Relaxed structures: GeSb2Te4

The amount of Mg in GeSb2Te4 was varied, by putting it in place of one Ge atom in cells of 49 and 28 atoms. In each cell the atoms and the lattice relaxed.

GeSb2Te4 (R3m), relaxed in LDA (CP2K):
{"group": "R3m", "cell": {"a": 4.195, "c": 41.736}, "sites": [["Ge", "3a", 0, 0, 0.0041], ["Sb", "3a", 0, 0, 0.2467], ["Sb", "3a", 0, 0, 0.4847], ["Te", "3a", 0, 0, 0.1102], ["Te", "3a", 0, 0, 0.3712], ["Te", "3a", 0, 0, 0.622], ["Te", "3a", 0, 0, 0.8663]]}

Mg substituting for Ge in GeSb2Te4 (R3m), 14.3% Mg, relaxed in r2SCAN+rVV10 (our DFT code):
{"group": "R3", "cell": {"a": 11.192, "c": 42.793}, "sites": [["Ge", "9b", 0.0426, 0.8069, 0.6706], ["Ge", "9b", 0.1444, 0.4299, 0.0039], ["Mg", "3a", 0, 0, 0.0076], ["Sb", "3a", 0, 0, 0.2465], ["Sb", "3a", 0, 0, 0.4855], ["Sb", "9b", 0.0484, 0.8107, 0.1522], ["Sb", "9b", 0.0484, 0.8115, 0.9135], ["Sb", "9b", 0.1422, 0.4301, 0.4855], ["Sb", "9b", 0.1463, 0.4289, 0.2453], ["Te", "3a", 0, 0, 0.112], ["Te", "3a", 0, 0, 0.3699], ["Te", "3a", 0, 0, 0.6195], ["Te", "3a", 0, 0, 0.8665], ["Te", "9b", 0.0468, 0.8082, 0.5334], ["Te", "9b", 0.0476, 0.8097, 0.7788], ["Te", "9b", 0.0476, 0.8099, 0.2868], ["Te", "9b", 0.0497, 0.7999, 0.0367], ["Te", "9b", 0.1406, 0.4301, 0.3699], ["Te", "9b", 0.1425, 0.4279, 0.8661], ["Te", "9b", 0.1425, 0.429, 0.1122], ["Te", "9b", 0.1459, 0.4313, 0.621]]}

Mg substituting for Ge in GeSb2Te4 (R3m), 14.3% Mg, relaxed in rVV10 (our DFT code):
{"group": "R3", "cell": {"a": 11.456, "c": 43.105}, "sites": [["Ge", "9b", 0.0431, 0.8083, 0.672], ["Ge", "9b", 0.1438, 0.4308, 0.0053], ["Mg", "3a", 0, 0, 0.013], ["Sb", "3a", 0, 0, 0.2458], ["Sb", "3a", 0, 0, 0.4845], ["Sb", "9b", 0.0481, 0.8111, 0.913], ["Sb", "9b", 0.0483, 0.8104, 0.1508], ["Sb", "9b", 0.1426, 0.4296, 0.4842], ["Sb", "9b", 0.1439, 0.4287, 0.2452], ["Te", "3a", 0, 0, 0.1104], ["Te", "3a", 0, 0, 0.3719], ["Te", "3a", 0, 0, 0.6194], ["Te", "3a", 0, 0, 0.8661], ["Te", "9b", 0.0462, 0.808, 0.5328], ["Te", "9b", 0.0476, 0.8096, 0.7773], ["Te", "9b", 0.0479, 0.8102, 0.2864], ["Te", "9b", 0.0501, 0.7995, 0.0386], ["Te", "9b", 0.141, 0.43, 0.372], ["Te", "9b", 0.1424, 0.4277, 0.8656], ["Te", "9b", 0.1425, 0.4291, 0.1108], ["Te", "9b", 0.146, 0.4318, 0.6208]]}

Mg substituting for Ge in GeSb2Te4 (R3m), 14.3% Mg, relaxed in LDA (CP2K):
{"group": "R3", "cell": {"a": 11.12, "c": 41.689}, "sites": [["Ge", "9b", 0.0431, 0.8076, 0.6706], ["Ge", "9b", 0.1442, 0.4301, 0.0038], ["Mg", "3a", 0, 0, 0.0097], ["Sb", "3a", 0, 0, 0.2467], ["Sb", "3a", 0, 0, 0.4846], ["Sb", "9b", 0.048, 0.8101, 0.1511], ["Sb", "9b", 0.0484, 0.8107, 0.9136], ["Sb", "9b", 0.1427, 0.4295, 0.4846], ["Sb", "9b", 0.1443, 0.4289, 0.2459], ["Te", "3a", 0, 0, 0.1096], ["Te", "3a", 0, 0, 0.3709], ["Te", "3a", 0, 0, 0.6214], ["Te", "3a", 0, 0, 0.8664], ["Te", "9b", 0.047, 0.8091, 0.7766], ["Te", "9b", 0.0472, 0.808, 0.5329], ["Te", "9b", 0.0481, 0.8103, 0.2884], ["Te", "9b", 0.0503, 0.7975, 0.0385], ["Te", "9b", 0.1409, 0.4301, 0.371], ["Te", "9b", 0.1422, 0.4289, 0.1101], ["Te", "9b", 0.1425, 0.4278, 0.866], ["Te", "9b", 0.1446, 0.4299, 0.6223]]}

Mg substituting for Ge in GeSb2Te4 (R3m), 25% Mg, relaxed in r2SCAN+rVV10 (our DFT code):
{"group": "R3m", "cell": {"a": 8.459, "c": 42.741}, "sites": [["Ge", "9b", 0.1692, 0.3384, 0.3383], ["Mg", "3a", 0, 0, 0.0041], ["Sb", "3a", 0, 0, 0.2399], ["Sb", "3a", 0, 0, 0.4817], ["Sb", "9b", 0.1668, 0.3336, 0.8195], ["Sb", "9b", 0.1687, 0.3374, 0.5815], ["Te", "3a", 0, 0, 0.1127], ["Te", "3a", 0, 0, 0.3705], ["Te", "3a", 0, 0, 0.6213], ["Te", "3a", 0, 0, 0.8667], ["Te", "9b", 0.0009, 0.5005, 0.6209], ["Te", "9b", 0.0063, 0.5032, 0.3699], ["Te", "9b", 0.1681, 0.3361, 0.1996], ["Te", "9b", 0.1683, 0.3367, 0.4448]]}

Mg substituting for Ge in GeSb2Te4 (R3m), 25% Mg, relaxed in rVV10 (our DFT code):
{"group": "R3m", "cell": {"a": 8.656, "c": 43.012}, "sites": [["Ge", "9b", 0.0028, 0.5014, 0.9942], ["Mg", "3a", 0, 0, 0.9913], ["Sb", "3a", 0, 0, 0.5185], ["Sb", "3a", 0, 0, 0.7582], ["Sb", "9b", 0.0005, 0.5002, 0.5152], ["Sb", "9b", 0.0032, 0.5016, 0.7528], ["Te", "3a", 0, 0, 0.1342], ["Te", "3a", 0, 0, 0.3794], ["Te", "3a", 0, 0, 0.6278], ["Te", "3a", 0, 0, 0.8891], ["Te", "9b", 0.0006, 0.5003, 0.134], ["Te", "9b", 0.0014, 0.5007, 0.8898], ["Te", "9b", 0.1683, 0.3365, 0.7125], ["Te", "9b", 0.1706, 0.3412, 0.9618]]}

Mg substituting for Ge in GeSb2Te4 (R3m), 25% Mg, relaxed in rev-vdW-DF2 (VASP):
{"group": "R3m", "cell": {"a": 8.505, "c": 42.437}, "sites": [["Ge", "9b", 0.0035, 0.5018, 0.9949], ["Mg", "3a", 0, 0, 0.9943], ["Sb", "3a", 0, 0, 0.5178], ["Sb", "3a", 0, 0, 0.7577], ["Sb", "9b", 0.0024, 0.5012, 0.7526], ["Sb", "9b", 0.1667, 0.3334, 0.8483], ["Te", "3a", 0, 0, 0.1338], ["Te", "3a", 0, 0, 0.3784], ["Te", "3a", 0, 0, 0.6281], ["Te", "3a", 0, 0, 0.8892], ["Te", "9b", 0.0023, 0.5012, 0.1338], ["Te", "9b", 0.0023, 0.5012, 0.89], ["Te", "9b", 0.1674, 0.3349, 0.7117], ["Te", "9b", 0.17, 0.34, 0.9622]]}

Mg substituting for Ge in GeSb2Te4 (R3m), 25% Mg, relaxed in LDA (CP2K):
{"group": "R3m", "cell": {"a": 8.4, "c": 41.702}, "sites": [["Ge", "9b", 0.0037, 0.5019, 0.9953], ["Mg", "3a", 0, 0, 0.9933], ["Sb", "3a", 0, 0, 0.5177], ["Sb", "3a", 0, 0, 0.7572], ["Sb", "9b", 0.0018, 0.5009, 0.7525], ["Sb", "9b", 0.1667, 0.3335, 0.8485], ["Te", "3a", 0, 0, 0.1339], ["Te", "3a", 0, 0, 0.3779], ["Te", "3a", 0, 0, 0.6284], ["Te", "3a", 0, 0, 0.8897], ["Te", "9b", 0.0005, 0.5002, 0.378], ["Te", "9b", 0.0023, 0.5012, 0.8905], ["Te", "9b", 0.0028, 0.5014, 0.1339], ["Te", "9b", 0.172, 0.344, 0.9619]]}
